Relaxed structures: Mg3ZrCu8

In Mg3ZrCu8, one Cu atom in 24 (site 1 of 4) was replaced by Fe, Co or Zn. All runs used one cell of 36 atoms, in which the atoms and the lattice relaxed.

Mg3ZrCu8 (P3m1), relaxed in r2SCAN:
{"group": "P3m1", "cell": {"a": 4.944, "c": 8.032}, "sites": [["Cu", "1b", "1/3", "2/3", 0.0685], ["Cu", "1b", "1/3", "2/3", 0.5668], ["Cu", "3d", 0.164, 0.3281, 0.3187], ["Cu", "3d", 0.5016, 0.0031, 0.8199], ["Mg", "1a", 0, 0, 0.6276], ["Mg", "1a", 0, 0, 0.9981], ["Mg", "1c", "2/3", "1/3", 0.5168], ["Zr", "1c", "2/3", "1/3", 0.1356]]}

Mg3ZrCu8 (P3m1), relaxed in PBEsol:
{"group": "P3m1", "cell": {"a": 4.921, "c": 8.0}, "sites": [["Cu", "1b", "1/3", "2/3", 0.0685], ["Cu", "1b", "1/3", "2/3", 0.5671], ["Cu", "3d", 0.1641, 0.3282, 0.3183], ["Cu", "3d", 0.5016, 0.0033, 0.8202], ["Mg", "1a", 0, 0, 0.6278], ["Mg", "1a", 0, 0, 0.9988], ["Mg", "1c", "2/3", "1/3", 0.516], ["Zr", "1c", "2/3", "1/3", 0.1354]]}

Mg3ZrCu8 (P3m1), relaxed in HSE06:
{"group": "P3m1", "cell": {"a": 5.005, "c": 8.115}, "sites": [["Cu", "1b", "1/3", "2/3", 0.069], ["Cu", "1b", "1/3", "2/3", 0.5669], ["Cu", "3d", 0.1638, 0.3276, 0.3181], ["Cu", "3d", 0.5018, 0.0037, 0.8206], ["Mg", "1a", 0, 0, 0.0003], ["Mg", "1a", 0, 0, 0.6274], ["Mg", "1c", "2/3", "1/3", 0.5149], ["Zr", "1c", "2/3", "1/3", 0.1346]]}

Mg3ZrCu8 (P3m1), relaxed in HSE12s:
{"group": "P3m1", "cell": {"a": 5.023, "c": 8.156}, "sites": [["Cu", "1c", "2/3", "1/3", 0.4328], ["Cu", "1c", "2/3", "1/3", 0.931], ["Cu", "3d", 0.0039, 0.5019, 0.1793], ["Cu", "3d", 0.3277, 0.1639, 0.6818], ["Mg", "1a", 0, 0, 0.3722], ["Mg", "1a", 0, 0, 0.9992], ["Mg", "1b", "1/3", "2/3", 0.4863], ["Zr", "1b", "1/3", "2/3", 0.8659]]}

Fe substituting for Cu (site 1 of 4) in Mg3ZrCu8 (P3m1), 1 in 24, spin-polarized, relaxed in r2SCAN:
{"group": "P31m", "cell": {"a": 8.587, "c": 8.016}, "sites": [["Cu", "1a", 0, 0, 0.934], ["Cu", "2b", "1/3", "2/3", 0.4326], ["Cu", "2b", "1/3", "2/3", 0.9309], ["Cu", "3c", 0, 0.17, 0.6826], ["Cu", "3c", 0, 0.8304, 0.1834], ["Cu", "6d", 0.1639, 0.4976, 0.6808], ["Cu", "6d", 0.1649, 0.6656, 0.179], ["Fe", "1a", 0, 0, 0.4355], ["Mg", "3c", 0, 0.3311, 0.0021], ["Mg", "3c", 0, 0.3347, 0.3722], ["Mg", "3c", 0, 0.665, 0.4823], ["Zr", "3c", 0, 0.665, 0.863]]}

Fe substituting for Cu (site 1 of 4) in Mg3ZrCu8 (P3m1), 1 in 24, spin-polarized, relaxed in PBEsol:
{"group": "P31m", "cell": {"a": 8.533, "c": 7.991}, "sites": [["Cu", "1a", 0, 0, 0.066], ["Cu", "2b", "1/3", "2/3", 0.0691], ["Cu", "2b", "1/3", "2/3", 0.5678], ["Cu", "3c", 0, 0.1688, 0.8158], ["Cu", "3c", 0, 0.8307, 0.3175], ["Cu", "6d", 0.164, 0.6663, 0.3191], ["Cu", "6d", 0.1647, 0.4989, 0.8213], ["Fe", "1a", 0, 0, 0.5642], ["Mg", "3c", 0, 0.3338, 0.5172], ["Mg", "3c", 0, 0.6672, 0.6274], ["Mg", "3c", 0, 0.6689, 0.9985], ["Zr", "3c", 0, 0.3351, 0.1373]]}

Fe substituting for Cu (site 1 of 4) in Mg3ZrCu8 (P3m1), 1 in 24, spin-polarized, relaxed in HSE06:
{"group": "P31m", "cell": {"a": 8.704, "c": 8.086}, "sites": [["Cu", "1a", 0, 0, 0.9336], ["Cu", "2b", "1/3", "2/3", 0.4325], ["Cu", "2b", "1/3", "2/3", 0.9299], ["Cu", "3c", 0, 0.1707, 0.6845], ["Cu", "3c", 0, 0.8297, 0.1823], ["Cu", "6d", 0.1637, 0.4974, 0.6812], ["Cu", "6d", 0.1646, 0.6653, 0.178], ["Fe", "1a", 0, 0, 0.4365], ["Mg", "3c", 0, 0.3309, 0.9999], ["Mg", "3c", 0, 0.335, 0.3718], ["Mg", "3c", 0, 0.6647, 0.4842], ["Zr", "3c", 0, 0.6648, 0.8648]]}

Fe substituting for Cu (site 1 of 4) in Mg3ZrCu8 (P3m1), 1 in 24, spin-polarized, relaxed in HSE12s:
{"group": "P31m", "cell": {"a": 8.738, "c": 8.127}, "sites": [["Cu", "1a", 0, 0, 0.0664], ["Cu", "2b", "1/3", "2/3", 0.0703], ["Cu", "2b", "1/3", "2/3", 0.568], ["Cu", "3c", 0, 0.1705, 0.8183], ["Cu", "3c", 0, 0.8289, 0.3147], ["Cu", "6d", 0.1638, 0.6663, 0.319], ["Cu", "6d", 0.1645, 0.4993, 0.8221], ["Fe", "1a", 0, 0, 0.563], ["Mg", "3c", 0, 0.3355, 0.5146], ["Mg", "3c", 0, 0.6648, 0.6285], ["Mg", "3c", 0, 0.6689, 0.0008], ["Zr", "3c", 0, 0.335, 0.1347]]}

Co substituting for Cu (site 1 of 4) in Mg3ZrCu8 (P3m1), 1 in 24, spin-polarized, relaxed in r2SCAN:
{"group": "P31m", "cell": {"a": 8.569, "c": 8.031}, "sites": [["Co", "1a", 0, 0, 0.5648], ["Cu", "1a", 0, 0, 0.0678], ["Cu", "2b", "1/3", "2/3", 0.0686], ["Cu", "2b", "1/3", "2/3", 0.5672], ["Cu", "3c", 0, 0.1696, 0.318], ["Cu", "3c", 0, 0.8315, 0.8182], ["Cu", "6d", 0.164, 0.4978, 0.3189], ["Cu", "6d", 0.165, 0.6662, 0.8205], ["Mg", "3c", 0, 0.3319, 0.9976], ["Mg", "3c", 0, 0.3338, 0.6272], ["Mg", "3c", 0, 0.6672, 0.5178], ["Zr", "3c", 0, 0.6655, 0.1369]]}

Co substituting for Cu (site 1 of 4) in Mg3ZrCu8 (P3m1), 1 in 24, spin-polarized, relaxed in PBEsol:
{"group": "P31m", "cell": {"a": 8.513, "c": 8.0}, "sites": [["Co", "1a", 0, 0, 0.5632], ["Cu", "1a", 0, 0, 0.0664], ["Cu", "2b", "1/3", "2/3", 0.0694], ["Cu", "2b", "1/3", "2/3", 0.5679], ["Cu", "3c", 0, 0.1677, 0.8155], ["Cu", "3c", 0, 0.8314, 0.318], ["Cu", "6d", 0.1642, 0.6665, 0.3194], ["Cu", "6d", 0.1646, 0.4988, 0.8212], ["Mg", "3c", 0, 0.3317, 0.5174], ["Mg", "3c", 0, 0.6685, 0.9987], ["Mg", "3c", 0, 0.6702, 0.627], ["Zr", "3c", 0, 0.3346, 0.1366]]}

Co substituting for Cu (site 1 of 4) in Mg3ZrCu8 (P3m1), 1 in 24, spin-polarized, relaxed in HSE06:
{"group": "P31m", "cell": {"a": 8.68, "c": 8.115}, "sites": [["Co", "1a", 0, 0, 0.5651], ["Cu", "1a", 0, 0, 0.0686], ["Cu", "2b", "1/3", "2/3", 0.0692], ["Cu", "2b", "1/3", "2/3", 0.5672], ["Cu", "3c", 0, 0.1692, 0.8203], ["Cu", "3c", 0, 0.8298, 0.3164], ["Cu", "6d", 0.1638, 0.6662, 0.3182], ["Cu", "6d", 0.1648, 0.4987, 0.8212], ["Mg", "3c", 0, 0.3334, 0.5155], ["Mg", "3c", 0, 0.6653, 0.6272], ["Mg", "3c", 0, 0.668, 0.9997], ["Zr", "3c", 0, 0.3347, 0.1357]]}

Co substituting for Cu (site 1 of 4) in Mg3ZrCu8 (P3m1), 1 in 24, spin-polarized, relaxed in HSE12s:
{"group": "P31m", "cell": {"a": 8.712, "c": 8.16}, "sites": [["Co", "1a", 0, 0, 0.5655], ["Cu", "1a", 0, 0, 0.0685], ["Cu", "2b", "1/3", "2/3", 0.0693], ["Cu", "2b", "1/3", "2/3", 0.5676], ["Cu", "3c", 0, 0.1694, 0.821], ["Cu", "3c", 0, 0.8297, 0.3158], ["Cu", "6d", 0.1639, 0.6663, 0.3184], ["Cu", "6d", 0.1647, 0.4986, 0.8213], ["Mg", "3c", 0, 0.3337, 0.5142], ["Mg", "3c", 0, 0.6652, 0.6276], ["Mg", "3c", 0, 0.6677, 0.0003], ["Zr", "3c", 0, 0.3345, 0.135]]}

Zn substituting for Cu (site 1 of 4) in Mg3ZrCu8 (P3m1), 1 in 24, relaxed in r2SCAN:
{"group": "P31m", "cell": {"a": 8.582, "c": 8.032}, "sites": [["Cu", "1a", 0, 0, 0.0687], ["Cu", "2b", "1/3", "2/3", 0.0678], ["Cu", "2b", "1/3", "2/3", 0.5664], ["Cu", "3c", 0, 0.1697, 0.3183], ["Cu", "3c", 0, 0.8309, 0.8216], ["Cu", "6d", 0.164, 0.4975, 0.3181], ["Cu", "6d", 0.1652, 0.6671, 0.8197], ["Mg", "3c", 0, 0.3329, 0.9986], ["Mg", "3c", 0, 0.3372, 0.6285], ["Mg", "3c", 0, 0.6642, 0.5161], ["Zn", "1a", 0, 0, 0.5686], ["Zr", "3c", 0, 0.6661, 0.1353]]}

Zn substituting for Cu (site 1 of 4) in Mg3ZrCu8 (P3m1), 1 in 24, relaxed in PBEsol:
{"group": "P31m", "cell": {"a": 8.542, "c": 7.999}, "sites": [["Cu", "1a", 0, 0, 0.9312], ["Cu", "2b", "1/3", "2/3", 0.4333], ["Cu", "2b", "1/3", "2/3", 0.9321], ["Cu", "3c", 0, 0.1696, 0.6821], ["Cu", "3c", 0, 0.8308, 0.1782], ["Cu", "6d", 0.1641, 0.4976, 0.6823], ["Cu", "6d", 0.1652, 0.6671, 0.18], ["Mg", "3c", 0, 0.333, 0.0007], ["Mg", "3c", 0, 0.3372, 0.3713], ["Mg", "3c", 0, 0.664, 0.4848], ["Zn", "1a", 0, 0, 0.4313], ["Zr", "3c", 0, 0.6662, 0.8649]]}

Zn substituting for Cu (site 1 of 4) in Mg3ZrCu8 (P3m1), 1 in 24, relaxed in HSE06:
{"group": "P31m", "cell": {"a": 8.691, "c": 8.107}, "sites": [["Cu", "1a", 0, 0, 0.0691], ["Cu", "2b", "1/3", "2/3", 0.0681], ["Cu", "2b", "1/3", "2/3", 0.5663], ["Cu", "3c", 0, 0.1694, 0.8223], ["Cu", "3c", 0, 0.8302, 0.3182], ["Cu", "6d", 0.1637, 0.6663, 0.3173], ["Cu", "6d", 0.1649, 0.4979, 0.8203], ["Mg", "3c", 0, 0.3358, 0.5144], ["Mg", "3c", 0, 0.6623, 0.6287], ["Mg", "3c", 0, 0.6674, 0.0007], ["Zn", "1a", 0, 0, 0.5689], ["Zr", "3c", 0, 0.3342, 0.1342]]}

Zn substituting for Cu (site 1 of 4) in Mg3ZrCu8 (P3m1), 1 in 24, relaxed in HSE12s:
{"group": "P31m", "cell": {"a": 8.724, "c": 8.144}, "sites": [["Cu", "1a", 0, 0, 0.0691], ["Cu", "2b", "1/3", "2/3", 0.0682], ["Cu", "2b", "1/3", "2/3", 0.5666], ["Cu", "3c", 0, 0.1697, 0.3182], ["Cu", "3c", 0, 0.8305, 0.8223], ["Cu", "6d", 0.1637, 0.4974, 0.3173], ["Cu", "6d", 0.1647, 0.6669, 0.8204], ["Mg", "3c", 0, 0.3325, 0.0014], ["Mg", "3c", 0, 0.3376, 0.6287], ["Mg", "3c", 0, 0.6643, 0.5133], ["Zn", "1a", 0, 0, 0.5691], ["Zr", "3c", 0, 0.6657, 0.1341]]}
